Relaxed structures: WMoS4

In WMoS4, a fraction x of the Mo atoms was replaced by Sn. Every composition used one cell of 24 atoms with 4 of these sites, and the atoms and the lattice relaxed.

W2SnMoS8 (Pmm2), relaxed in PBE+D3(BJ):
{"group": "Pmm2", "cell": {"a": 3.233, "b": 11.963, "c": 5.781}, "sites": [["Mo", "1b", 0, 0.5, 0.3358], ["S", "2g", 0, 0.1277, 0.333], ["S", "2g", 0, 0.3665, 0.0243], ["S", "2h", 0.5, 0.1279, 0.8329], ["S", "2h", 0.5, 0.3677, 0.4769], ["Sn", "1d", 0.5, 0.5, 0.8275], ["W", "1a", 0, 0, 0.0013], ["W", "1c", 0.5, 0, 0.5012]]}
